Relaxed structures: Sn3Si2Ge

In Sn3Si2Ge, a fraction x of the Sn atoms was replaced by Pb. Every composition used one cell of 12 atoms with 6 of these sites, and the atoms and the lattice relaxed.

Sn3Si2Ge (Cm), relaxed in PBEsol (our DFT code):
{"group": "Cm", "cell": {"a": 7.396, "b": 12.702, "c": 4.263, "beta": 125.18}, "sites": [["Ge", "2a", 0.4712, 0.5, 0.9711], ["Si", "4b", 0.2604, 0.3396, 0.7604], ["Sn", "2a", 0.2277, 0, 0.7276], ["Sn", "4b", 0.0151, 0.325, 0.0152]]}

Sn5PbSi4Ge2 (P1), relaxed in PBEsol (our DFT code):
12
Lattice="-2.1422 6.3818 3.0365 2.1417 6.3841 -3.0417 -4.2841 0.0026 -6.0811" pbc="T T T"
Ge -2.143 6.401 -8.95
Si -4.319 10.727 -4.659
Si -4.282 2.057 -4.625
Sn -4.28 6.384 -4.424
Sn -0.004 6.424 -4.408
Sn -2.144 2.235 -3.136
Pb -2.143 10.53 -3.132
Ge -2.142 6.375 -2.866
Si -2.107 4.333 -1.611
Si -2.144 8.385 -1.559
Sn 0 4.154 -0.093
Sn 0 8.608 -0.094

Sn5PbSi4Ge2 (P1), relaxed in HSE06 (our DFT code):
12
Lattice="-2.1462 6.3901 3.0403 2.1459 6.3923 -3.0451 -4.2915 0.0024 -6.0876" pbc="T T T"
Ge -2.146 6.407 -8.961
Si -4.324 10.737 -4.661
Si -4.29 2.061 -4.63
Sn -4.288 6.392 -4.428
Sn -0.003 6.43 -4.412
Sn -2.147 2.235 -3.139
Pb -2.147 10.548 -3.136
Ge -2.146 6.385 -2.871
Si -2.113 4.336 -1.611
Si -2.148 8.403 -1.562
Sn 0 4.161 -0.093
Sn 0.001 8.616 -0.094

Sn3Pb3Si4Ge2 (Cm), relaxed in PBEsol (our DFT code):
{"group": "Cm", "cell": {"a": 7.515, "b": 12.905, "c": 7.516, "beta": 109.83}, "sites": [["Ge", "2a", 0.0131, 0.5, 0.478], ["Ge", "2a", 0.0205, 0, 0.9874], ["Pb", "2a", 0.1346, 0.5, 0.8633], ["Pb", "4b", 0.4934, 0.3249, 0.508], ["Si", "4b", 0.1162, 0.3423, 0.376], ["Si", "4b", 0.1213, 0.1601, 0.8869], ["Sn", "2a", 0.14, 0, 0.3614], ["Sn", "4b", 0.4901, 0.1776, 0.0089]]}

Sn3Pb3Si4Ge2 (Cm), relaxed in HSE06 (our DFT code):
{"group": "Cm", "cell": {"a": 7.524, "b": 12.893, "c": 7.527, "beta": 109.69}, "sites": [["Ge", "2a", 0.0131, 0.5, 0.4792], ["Ge", "2a", 0.0196, 0, 0.9876], ["Pb", "2a", 0.1349, 0.5, 0.8632], ["Pb", "4b", 0.4932, 0.3254, 0.5081], ["Si", "4b", 0.1167, 0.3417, 0.3762], ["Si", "4b", 0.1212, 0.1604, 0.8859], ["Sn", "2a", 0.1402, 0, 0.3612], ["Sn", "4b", 0.49, 0.1771, 0.0091]]}

Sn3Pb3Si4Ge2 (Cm), relaxed in HISS (our DFT code):
{"group": "Cm", "cell": {"a": 7.468, "b": 12.797, "c": 7.469, "beta": 109.63}, "sites": [["Ge", "2a", 0.0128, 0.5, 0.48], ["Ge", "2a", 0.0193, 0, 0.9879], ["Pb", "2a", 0.1353, 0.5, 0.8632], ["Pb", "4b", 0.493, 0.3255, 0.508], ["Si", "4b", 0.1169, 0.3416, 0.3764], ["Si", "4b", 0.1212, 0.1605, 0.8855], ["Sn", "2a", 0.14, 0, 0.3614], ["Sn", "4b", 0.4902, 0.1767, 0.0089]]}

Sn3Pb3Si4Ge2 (Cm), relaxed in LDA (CP2K):
{"group": "Cm", "cell": {"a": 7.372, "b": 12.648, "c": 7.373, "beta": 109.64}, "sites": [["Ge", "2a", 0.0123, 0.5, 0.4815], ["Ge", "2a", 0.0178, 0, 0.9883], ["Pb", "2a", 0.1349, 0.5, 0.8637], ["Pb", "4b", 0.4935, 0.3258, 0.5074], ["Si", "4b", 0.1174, 0.3413, 0.3768], ["Si", "4b", 0.1212, 0.1605, 0.8847], ["Sn", "2a", 0.1385, 0, 0.3627], ["Sn", "4b", 0.4912, 0.176, 0.0081]]}

SnPb5Si4Ge2 (Cm), relaxed in PBEsol (our DFT code):
{"group": "Cm", "cell": {"a": 7.595, "b": 13.043, "c": 7.592, "beta": 109.82}, "sites": [["Ge", "2a", 0.0127, 0, 0.9783], ["Ge", "2a", 0.0209, 0.5, 0.4871], ["Pb", "2a", 0.1387, 0, 0.361], ["Pb", "4b", 0.4904, 0.3222, 0.509], ["Pb", "4b", 0.4931, 0.1739, 0.0074], ["Si", "4b", 0.1175, 0.3434, 0.3827], ["Si", "4b", 0.1176, 0.1577, 0.8828], ["Sn", "2a", 0.1403, 0.5, 0.8597]]}

SnPb5Si4Ge2 (Cm), relaxed in HSE06 (our DFT code):
{"group": "Cm", "cell": {"a": 7.605, "b": 13.025, "c": 7.608, "beta": 109.81}, "sites": [["Ge", "2a", 0.0128, 0, 0.9794], ["Ge", "2a", 0.0204, 0.5, 0.4873], ["Pb", "2a", 0.1388, 0, 0.361], ["Pb", "4b", 0.4905, 0.3227, 0.5091], ["Pb", "4b", 0.493, 0.1736, 0.0076], ["Si", "4b", 0.1177, 0.3428, 0.3822], ["Si", "4b", 0.1178, 0.1582, 0.8824], ["Sn", "2a", 0.1401, 0.5, 0.8597]]}

Pb3Si2Ge (Cm), relaxed in r2SCAN (our DFT code):
{"group": "Cm", "cell": {"a": 7.667, "b": 13.142, "c": 4.402, "beta": 125.02}, "sites": [["Ge", "2a", 0.4601, 0.5, 0.9608], ["Pb", "2a", 0.2211, 0, 0.7215], ["Pb", "4b", 0.0189, 0.3228, 0.0188], ["Si", "4b", 0.2655, 0.3429, 0.7651]]}

Pb3Si2Ge (Cm), relaxed in PBEsol (our DFT code):
{"group": "Cm", "cell": {"a": 7.636, "b": 13.105, "c": 4.385, "beta": 125.04}, "sites": [["Ge", "2a", 0.4606, 0.5, 0.9598], ["Pb", "2a", 0.2219, 0, 0.7213], ["Pb", "4b", 0.0187, 0.3225, 0.019], ["Si", "4b", 0.265, 0.3427, 0.7655]]}

Pb3Si2Ge (Cm), relaxed in HSE06 (our DFT code):
{"group": "Cm", "cell": {"a": 7.648, "b": 13.098, "c": 4.392, "beta": 125.04}, "sites": [["Ge", "2a", 0.4616, 0.5, 0.962], ["Pb", "2a", 0.2219, 0, 0.7222], ["Pb", "4b", 0.0186, 0.323, 0.0185], ["Si", "4b", 0.2646, 0.3422, 0.7644]]}

Pb3Si2Ge (Cm), relaxed in HISS (our DFT code):
{"group": "Cm", "cell": {"a": 7.584, "b": 12.976, "c": 4.36, "beta": 125.08}, "sites": [["Ge", "2a", 0.4631, 0.5, 0.9626], ["Pb", "2a", 0.2223, 0, 0.7218], ["Pb", "4b", 0.0185, 0.323, 0.0188], ["Si", "4b", 0.2637, 0.342, 0.7639]]}
